Relaxed structures: KLaSn2O6

Biaxial strain was applied to KLaSn2O6 in the (001) plane. Positive strain is tensile. Indices refer to the conventional cell of the ordered crystal (P4/mmm). The atoms and the rest of the lattice relaxed, so that the only stress is the imposed one.

KLaSn2O6 (P4/mmm), +1% biaxial strain in the (001) plane, relaxed in r2SCAN (VASP):
{"group": "P4/mmm", "cell": {"a": 4.095, "c": 8.118}, "sites": [["K", "1c", 0.5, 0.5, 0], ["La", "1d", 0.5, 0.5, 0.5], ["O", "1a", 0, 0, 0], ["O", "1b", 0, 0, 0.5], ["O", "4i", 0, 0.5, 0.2813], ["Sn", "2g", 0, 0, 0.2465]]}

KLaSn2O6 (P4/mmm), +1% biaxial strain in the (001) plane, relaxed in PBEsol (Quantum ESPRESSO):
{"group": "P4/mmm", "cell": {"a": 4.086, "c": 8.125}, "sites": [["K", "1c", 0.5, 0.5, 0], ["La", "1d", 0.5, 0.5, 0.5], ["O", "1a", 0, 0, 0], ["O", "1b", 0, 0, 0.5], ["O", "4i", 0, 0.5, 0.2841], ["Sn", "2g", 0, 0, 0.2469]]}

KLaSn2O6 (P4/mmm), +2% biaxial strain in the (001) plane, relaxed in r2SCAN (VASP):
{"group": "P4/mmm", "cell": {"a": 4.136, "c": 8.074}, "sites": [["K", "1c", 0.5, 0.5, 0], ["La", "1d", 0.5, 0.5, 0.5], ["O", "1a", 0, 0, 0], ["O", "1b", 0, 0, 0.5], ["O", "4i", 0, 0.5, 0.2816], ["Sn", "2g", 0, 0, 0.2472]]}

KLaSn2O6 (P4/mmm), +2% biaxial strain in the (001) plane, relaxed in PBEsol (Quantum ESPRESSO):
{"group": "P4/mmm", "cell": {"a": 4.127, "c": 8.082}, "sites": [["K", "1c", 0.5, 0.5, 0], ["La", "1d", 0.5, 0.5, 0.5], ["O", "1a", 0, 0, 0], ["O", "1b", 0, 0, 0.5], ["O", "4i", 0, 0.5, 0.2845], ["Sn", "2g", 0, 0, 0.2476]]}

KLaSn2O6 (P4/mmm), +3% biaxial strain in the (001) plane, relaxed in r2SCAN (VASP):
{"group": "P4/mmm", "cell": {"a": 4.176, "c": 8.035}, "sites": [["K", "1c", 0.5, 0.5, 0], ["La", "1d", 0.5, 0.5, 0.5], ["O", "1a", 0, 0, 0], ["O", "1b", 0, 0, 0.5], ["O", "4i", 0, 0.5, 0.2821], ["Sn", "2g", 0, 0, 0.2478]]}

KLaSn2O6 (P4/mmm), +3% biaxial strain in the (001) plane, relaxed in PBEsol (Quantum ESPRESSO):
{"group": "P4/mmm", "cell": {"a": 4.167, "c": 8.043}, "sites": [["K", "1c", 0.5, 0.5, 0], ["La", "1d", 0.5, 0.5, 0.5], ["O", "1a", 0, 0, 0], ["O", "1b", 0, 0, 0.5], ["O", "4i", 0, 0.5, 0.285], ["Sn", "2g", 0, 0, 0.2482]]}

KLaSn2O6 (P4/mmm), +3% biaxial strain in the (001) plane, other dimensions held, relaxed in r2SCAN (VASP):
{"group": "P4/mmm", "cell": {"a": 4.176, "c": 8.167}, "sites": [["K", "1c", 0.5, 0.5, 0], ["La", "1d", 0.5, 0.5, 0.5], ["O", "1a", 0, 0, 0], ["O", "1b", 0, 0, 0.5], ["O", "4i", 0, 0.5, 0.283], ["Sn", "2g", 0, 0, 0.2478]]}

KLaSn2O6 (P4/mmm), +3% biaxial strain in the (001) plane, other dimensions held, relaxed in PBEsol (Quantum ESPRESSO):
{"group": "P4/mmm", "cell": {"a": 4.167, "c": 8.173}, "sites": [["K", "1c", 0.5, 0.5, 0], ["La", "1d", 0.5, 0.5, 0.5], ["O", "1a", 0, 0, 0], ["O", "1b", 0, 0, 0.5], ["O", "4i", 0, 0.5, 0.286], ["Sn", "2g", 0, 0, 0.2482]]}
